Relaxed structures: PtN2

A uniaxial stress strained PtN2 along [001]. Positive strain is tensile. The atoms and the rest of the lattice relaxed, so that the only stress is the imposed one.

PtN2 (Pa-3), +0.5% uniaxial strain along [001], relaxed in HSE06:
{"group": "Pbca", "cell": {"a": 4.781, "b": 4.781, "c": 4.807}, "sites": [["N", "8c", 0.0852, 0.5852, 0.9145], ["Pt", "4a", 0, 0, 0]]}

PtN2 (Pa-3), +0.5% uniaxial strain along [001], relaxed in PBEsol:
{"group": "Pbca", "cell": {"a": 4.796, "b": 4.796, "c": 4.823}, "sites": [["N", "8c", 0.0849, 0.585, 0.9148], ["Pt", "4a", 0, 0, 0]]}

PtN2 (Pa-3), +0.5% uniaxial strain along [001], relaxed in r2SCAN:
{"group": "Pbca", "cell": {"a": 4.818, "b": 4.818, "c": 4.845}, "sites": [["N", "8c", 0.0847, 0.5847, 0.9151], ["Pt", "4a", 0, 0, 0]]}

PtN2 (Pa-3), +1% uniaxial strain along [001], relaxed in HSE06:
{"group": "Pbca", "cell": {"a": 4.778, "b": 4.778, "c": 4.831}, "sites": [["N", "8c", 0.085, 0.585, 0.9145], ["Pt", "4a", 0, 0, 0]]}

PtN2 (Pa-3), +1% uniaxial strain along [001], relaxed in PBEsol:
{"group": "Pbca", "cell": {"a": 4.793, "b": 4.793, "c": 4.847}, "sites": [["N", "8c", 0.0848, 0.5848, 0.9148], ["Pt", "4a", 0, 0, 0]]}

PtN2 (Pa-3), +1% uniaxial strain along [001], relaxed in r2SCAN:
{"group": "Pbca", "cell": {"a": 4.815, "b": 4.815, "c": 4.869}, "sites": [["N", "8c", 0.0845, 0.5846, 0.9151], ["Pt", "4a", 0, 0, 0]]}

PtN2 (Pa-3), +1.5% uniaxial strain along [001], relaxed in HSE06:
{"group": "Pbca", "cell": {"a": 4.776, "b": 4.776, "c": 4.855}, "sites": [["N", "8c", 0.0848, 0.5849, 0.9144], ["Pt", "4a", 0, 0, 0]]}

PtN2 (Pa-3), +1.5% uniaxial strain along [001], relaxed in PBEsol:
{"group": "Pbca", "cell": {"a": 4.791, "b": 4.791, "c": 4.871}, "sites": [["N", "8c", 0.0846, 0.5847, 0.9149], ["Pt", "4a", 0, 0, 0]]}

PtN2 (Pa-3), +1.5% uniaxial strain along [001], other dimensions held, relaxed in HSE06:
{"group": "Pbca", "cell": {"a": 4.783, "b": 4.783, "c": 4.855}, "sites": [["N", "8c", 0.0848, 0.5849, 0.9145], ["Pt", "4a", 0, 0, 0]]}

PtN2 (Pa-3), +1.5% uniaxial strain along [001], other dimensions held, relaxed in PBEsol:
{"group": "Pbca", "cell": {"a": 4.799, "b": 4.799, "c": 4.871}, "sites": [["N", "8c", 0.0846, 0.5846, 0.915], ["Pt", "4a", 0, 0, 0]]}
